Relaxed structures: Sr4SiGeO8

In Sr4SiGeO8, every Si atom was replaced by Ti or Sn. Each began in the structure of Sr4SiGeO8, and the atoms and the lattice relaxed within its symmetry.

Sr4SiGeO8 (Cmmm), relaxed in r2SCAN (VASP):
{"group": "Cmmm", "cell": {"a": 5.334, "b": 12.326, "c": 5.334}, "sites": [["Ge", "2a", 0, 0, 0], ["O", "4i", 0, 0.1532, 0], ["O", "4j", 0, 0.3528, 0.5], ["O", "8o", 0.2434, 0.5, 0.2571], ["Si", "2c", 0, 0.5, 0.5], ["Sr", "4i", 0, 0.3563, 0], ["Sr", "4j", 0, 0.1455, 0.5]]}

Sr4TiGeO8 (Cmmm), relaxed in PBEsol (VASP):
{"group": "Cmmm", "cell": {"a": 5.433, "b": 12.464, "c": 5.431}, "sites": [["Ge", "2a", 0, 0, 0], ["O", "4i", 0, 0.1548, 0], ["O", "4j", 0, 0.3412, 0.5], ["O", "8o", 0.2476, 0, 0.2468], ["Sr", "4i", 0, 0.354, 0], ["Sr", "4j", 0, 0.1447, 0.5], ["Ti", "2c", 0, 0.5, 0.5]]}

Sr4SnGeO8 (Cmmm), relaxed in PBEsol (VASP):
{"group": "Cmmm", "cell": {"a": 5.572, "b": 12.454, "c": 5.569}, "sites": [["Ge", "2a", 0, 0, 0], ["O", "4i", 0, 0.155, 0], ["O", "4j", 0, 0.3357, 0.5], ["O", "8o", 0.2412, 0, 0.2403], ["Sn", "2c", 0, 0.5, 0.5], ["Sr", "4i", 0, 0.3528, 0], ["Sr", "4j", 0, 0.1436, 0.5]]}

Sr4TiGeO8 (Cmmm), held on the lattice of Sr4SiGeO8, relaxed in r2SCAN (VASP):
{"group": "Cmmm", "cell": {"a": 5.334, "b": 12.326, "c": 5.333}, "sites": [["Ge", "2a", 0, 0, 0], ["O", "4i", 0, 0.1556, 0], ["O", "4j", 0, 0.3401, 0.5], ["O", "8o", 0.2469, 0, 0.246], ["Sr", "4i", 0, 0.3527, 0], ["Sr", "4j", 0, 0.1455, 0.5], ["Ti", "2c", 0, 0.5, 0.5]]}

Sr4TiGeO8 (Cmmm), held on the lattice of Sr4SiGeO8, relaxed in PBEsol (VASP):
{"group": "Cmmm", "cell": {"a": 5.325, "b": 12.25, "c": 5.325}, "sites": [["Ge", "2a", 0, 0, 0], ["O", "4i", 0, 0.1566, 0], ["O", "4j", 0, 0.3396, 0.5], ["O", "8o", 0.2474, 0, 0.2465], ["Sr", "4i", 0, 0.3529, 0], ["Sr", "4j", 0, 0.1454, 0.5], ["Ti", "2c", 0, 0.5, 0.5]]}
